Relaxed structures: MgYbGa4

Films of MgYbGa4 with (11-20) faces were cut to different thicknesses. Each has the bulk's composition, and bare surfaces. The in-plane lattice was held at the bulk's, and all atoms relaxed.

MgYbGa4 (P-6m2), relaxed in PBEsol:
{"group": "P-6m2", "cell": {"a": 4.349, "c": 6.8}, "sites": [["Ga", "2h", "1/3", "2/3", 0.2127], ["Ga", "2i", "2/3", "1/3", 0.2983], ["Mg", "1b", 0, 0, 0.5], ["Yb", "1a", 0, 0, 0]]}

The (11-20) surface of MgYbGa4 (P-6m2), 4.4 Å film, relaxed in r2SCAN:
12
Lattice="6.9283 0 0 0 7.5397 0 0 0 15.1763" pbc="T T F"
Ga 2.07 1.284 6.396
Ga 4.858 1.284 6.396
Mg 3.464 3.77 6.402
Ga 2.07 6.256 6.396
Ga 4.858 6.256 6.396
Yb 0 3.77 6.916
Yb 0 0 8.26
Mg 3.464 0 8.775
Ga 2.07 2.486 8.781
Ga 4.858 2.486 8.781
Ga 2.07 5.054 8.781
Ga 4.858 5.054 8.781

The (11-20) surface of MgYbGa4 (P-6m2), 4.4 Å film, relaxed in PBEsol:
12
Lattice="6.8003 0 0 0 7.5322 0 0 0 15.1763" pbc="T T F"
Ga 2.006 1.289 6.394
Ga 4.794 1.289 6.394
Mg 3.4 3.766 6.372
Ga 2.006 6.243 6.394
Ga 4.794 6.243 6.394
Yb 0 3.766 6.893
Yb 0 0 8.283
Mg 3.4 0 8.804
Ga 2.006 2.477 8.783
Ga 4.794 2.477 8.783
Ga 2.006 5.056 8.783
Ga 4.794 5.056 8.783

The (11-20) surface of MgYbGa4 (P-6m2), 6.5 Å film, relaxed in r2SCAN:
18
Lattice="6.9283 0 0 0 7.5397 0 0 0 17.3526" pbc="T T F"
Ga 1.352 1.3 6.283
Ga 5.576 1.3 6.283
Ga 2.2 6.341 6.406
Ga 4.728 6.341 6.406
Mg 3.464 3.454 6.502
Yb 0 4.074 6.476
Mg 3.464 0.295 8.676
Ga 1.408 2.424 8.676
Ga 5.52 2.424 8.676
Ga 2.141 4.961 8.676
Ga 4.787 4.961 8.676
Yb 0 7.172 8.676
Mg 3.464 3.454 10.851
Yb 0 4.074 10.876
Ga 2.2 6.341 10.947
Ga 4.728 6.341 10.947
Ga 1.352 1.3 11.069
Ga 5.576 1.3 11.069

The (11-20) surface of MgYbGa4 (P-6m2), 6.5 Å film, relaxed in PBEsol:
18
Lattice="6.8003 0 0 0 7.5322 0 0 0 17.3526" pbc="T T F"
Ga 1.353 1.303 6.278
Ga 5.447 1.303 6.278
Ga 2.124 6.323 6.403
Ga 4.676 6.323 6.403
Mg 3.4 3.457 6.505
Yb 0 4.055 6.502
Mg 3.4 0.305 8.676
Ga 1.382 2.424 8.676
Ga 5.418 2.424 8.676
Ga 2.084 4.964 8.676
Ga 4.716 4.964 8.676
Yb 0 7.179 8.676
Mg 3.4 3.457 10.848
Yb 0 4.055 10.851
Ga 2.124 6.323 10.95
Ga 4.676 6.323 10.95
Ga 1.353 1.303 11.074
Ga 5.447 1.303 11.074

The (11-20) surface of MgYbGa4 (P-6m2), 8.7 Å film, relaxed in r2SCAN:
24
Lattice="6.9283 0 0 0 7.5397 0 0 0 19.529" pbc="T T F"
Ga 1.577 1.294 6.239
Ga 5.351 1.294 6.239
Mg 3.464 3.666 6.346
Yb 0 3.832 6.457
Ga 2.17 6.3 6.527
Ga 4.758 6.3 6.527
Yb 0 0.019 8.553
Ga 2.045 2.481 8.62
Ga 4.883 2.481 8.62
Ga 1.512 5.016 8.685
Ga 5.416 5.016 8.685
Mg 3.464 7.539 8.747
Ga 1.512 1.246 10.844
Ga 5.416 1.246 10.844
Mg 3.464 3.769 10.782
Ga 2.045 6.251 10.909
Ga 4.883 6.251 10.909
Yb 0 3.789 10.976
Ga 2.17 2.531 13.001
Ga 4.758 2.531 13.001
Yb 0 0.062 13.072
Mg 3.464 7.436 13.183
Ga 1.577 5.064 13.29
Ga 5.351 5.064 13.29

The (11-20) surface of MgYbGa4 (P-6m2), 8.7 Å film, relaxed in PBEsol:
24
Lattice="6.8003 0 0 0 7.5322 0 0 0 19.529" pbc="T T F"
Ga 1.529 1.297 6.239
Ga 5.271 1.297 6.239
Mg 3.4 3.666 6.364
Yb 0 3.838 6.489
Ga 2.089 6.288 6.5
Ga 4.711 6.288 6.5
Yb 0 0.008 8.586
Ga 1.965 2.473 8.61
Ga 4.836 2.473 8.61
Ga 1.534 5.019 8.687
Ga 5.267 5.019 8.687
Mg 3.4 7.525 8.729
Ga 1.534 1.253 10.842
Ga 5.267 1.253 10.842
Mg 3.4 3.759 10.8
Yb 0 3.774 10.943
Ga 1.965 6.239 10.919
Ga 4.836 6.239 10.919
Yb 0 0.072 13.04
Ga 2.089 2.522 13.029
Ga 4.711 2.522 13.029
Mg 3.4 7.432 13.165
Ga 1.529 5.063 13.29
Ga 5.271 5.063 13.29

The (11-20) surface of MgYbGa4 (P-6m2), 10.9 Å film, relaxed in r2SCAN:
30
Lattice="6.9283 0 0 0 7.5397 0 0 0 21.7053" pbc="T T F"
Ga 1.52 1.3 6.261
Ga 5.408 1.3 6.261
Mg 3.464 3.643 6.334
Yb 0 3.874 6.459
Ga 2.167 6.301 6.474
Ga 4.761 6.301 6.474
Ga 2.04 2.476 8.638
Ga 4.889 2.476 8.638
Yb 0 7.525 8.555
Mg 3.464 0.031 8.652
Ga 1.566 5.021 8.658
Ga 5.362 5.021 8.658
Ga 1.423 1.244 10.853
Ga 5.505 1.244 10.853
Mg 3.464 3.695 10.853
Yb 0 3.797 10.853
Ga 2.095 6.29 10.853
Ga 4.833 6.29 10.853
Ga 1.566 5.021 13.047
Ga 5.362 5.021 13.047
Mg 3.464 0.031 13.053
Ga 2.04 2.476 13.067
Ga 4.889 2.476 13.067
Yb 0 7.525 13.15
Yb 0 3.874 15.246
Ga 2.167 6.301 15.232
Ga 4.761 6.301 15.232
Ga 1.52 1.3 15.444
Ga 5.408 1.3 15.444
Mg 3.464 3.643 15.371

The (11-20) surface of MgYbGa4 (P-6m2), 10.9 Å film, relaxed in PBEsol:
30
Lattice="6.8003 0 0 0 7.5322 0 0 0 21.7053" pbc="T T F"
Ga 1.505 1.299 6.267
Ga 5.295 1.299 6.267
Mg 3.4 3.646 6.348
Ga 2.076 6.273 6.438
Ga 4.725 6.273 6.438
Yb 0 3.858 6.501
Mg 3.4 0.034 8.629
Ga 1.951 2.471 8.634
Ga 4.85 2.471 8.634
Yb 0 7.511 8.578
Ga 1.584 5.027 8.66
Ga 5.217 5.027 8.66
Ga 1.413 1.259 10.853
Ga 5.388 1.259 10.853
Mg 3.4 3.682 10.853
Yb 0 3.814 10.853
Ga 2.027 6.297 10.853
Ga 4.774 6.297 10.853
Ga 1.584 5.027 13.045
Ga 5.217 5.027 13.045
Mg 3.4 0.034 13.076
Ga 1.951 2.471 13.071
Ga 4.85 2.471 13.071
Yb 0 7.511 13.127
Yb 0 3.858 15.204
Ga 2.076 6.273 15.268
Ga 4.725 6.273 15.268
Ga 1.505 1.299 15.438
Ga 5.295 1.299 15.438
Mg 3.4 3.646 15.357
